Relaxed structures: GaB5N5P

In GaB5N5P, every P atom was replaced by As or Sb. Each began in the structure of GaB5N5P, and the atoms and the lattice relaxed within its symmetry.

GaB5N5P (P3m1), unstable to distortion according to a learned potential, relaxed in r2SCAN+rVV10 (VASP):
{"group": "P3m1", "cell": {"a": 2.606, "c": 18.893}, "sites": [["B", "1b", "1/3", "2/3", 0.3208], ["B", "1b", "1/3", "2/3", 0.9797], ["B", "1c", "2/3", "1/3", 0.1493], ["B", "1c", "2/3", "1/3", 0.5655], ["B", "1c", "2/3", "1/3", 0.8117], ["Ga", "1b", "1/3", "2/3", 0.6665], ["N", "1a", 0, 0, 0.1498], ["N", "1a", 0, 0, 0.8285], ["N", "1c", "2/3", "1/3", 0.3211], ["N", "1c", "2/3", "1/3", 0.7272], ["N", "1c", "2/3", "1/3", 0.9805], ["P", "1a", 0, 0, 0.4994]]}

GaB5N5As (P3m1), unstable to distortion according to a learned potential, relaxed in rev-vdW-DF2 (VASP):
{"group": "P3m1", "cell": {"a": 2.614, "c": 19.327}, "sites": [["As", "1a", 0, 0, 0.4887], ["B", "1b", "1/3", "2/3", 0.314], ["B", "1b", "1/3", "2/3", 0.9814], ["B", "1c", "2/3", "1/3", 0.1463], ["B", "1c", "2/3", "1/3", 0.578], ["B", "1c", "2/3", "1/3", 0.8146], ["Ga", "1b", "1/3", "2/3", 0.67], ["N", "1a", 0, 0, 0.147], ["N", "1a", 0, 0, 0.8313], ["N", "1c", "2/3", "1/3", 0.3145], ["N", "1c", "2/3", "1/3", 0.7319], ["N", "1c", "2/3", "1/3", 0.9824]]}

GaB5N5Sb (P3m1), unstable to distortion according to a learned potential, relaxed in rev-vdW-DF2 (VASP):
{"group": "P3m1", "cell": {"a": 2.666, "c": 19.736}, "sites": [["B", "1b", "1/3", "2/3", 0.3047], ["B", "1b", "1/3", "2/3", 0.9815], ["B", "1c", "2/3", "1/3", 0.1411], ["B", "1c", "2/3", "1/3", 0.5904], ["B", "1c", "2/3", "1/3", 0.8183], ["Ga", "1b", "1/3", "2/3", 0.6792], ["N", "1a", 0, 0, 0.1421], ["N", "1a", 0, 0, 0.8341], ["N", "1c", "2/3", "1/3", 0.3054], ["N", "1c", "2/3", "1/3", 0.7367], ["N", "1c", "2/3", "1/3", 0.9827], ["Sb", "1a", 0, 0, 0.4838]]}

GaB5N5As (P3m1), held on the lattice of GaB5N5P, relaxed in r2SCAN+rVV10 (VASP):
{"group": "P3m1", "cell": {"a": 2.606, "c": 18.883}, "sites": [["As", "1a", 0, 0, 0.4865], ["B", "1b", "1/3", "2/3", 0.3115], ["B", "1b", "1/3", "2/3", 0.9829], ["B", "1c", "2/3", "1/3", 0.1461], ["B", "1c", "2/3", "1/3", 0.5764], ["B", "1c", "2/3", "1/3", 0.8166], ["Ga", "1b", "1/3", "2/3", 0.6706], ["N", "1a", 0, 0, 0.1469], ["N", "1a", 0, 0, 0.8338], ["N", "1c", "2/3", "1/3", 0.3121], ["N", "1c", "2/3", "1/3", 0.7323], ["N", "1c", "2/3", "1/3", 0.9841]]}

GaB5N5As (P3m1), held on the lattice of GaB5N5P, relaxed in rev-vdW-DF2 (VASP):
{"group": "P3m1", "cell": {"a": 2.612, "c": 18.884}, "sites": [["As", "1a", 0, 0, 0.4848], ["B", "1b", "1/3", "2/3", 0.3116], ["B", "1b", "1/3", "2/3", 0.9833], ["B", "1c", "2/3", "1/3", 0.146], ["B", "1c", "2/3", "1/3", 0.576], ["B", "1c", "2/3", "1/3", 0.8173], ["Ga", "1b", "1/3", "2/3", 0.6698], ["N", "1a", 0, 0, 0.1469], ["N", "1a", 0, 0, 0.8346], ["N", "1c", "2/3", "1/3", 0.3121], ["N", "1c", "2/3", "1/3", 0.7331], ["N", "1c", "2/3", "1/3", 0.9844]]}
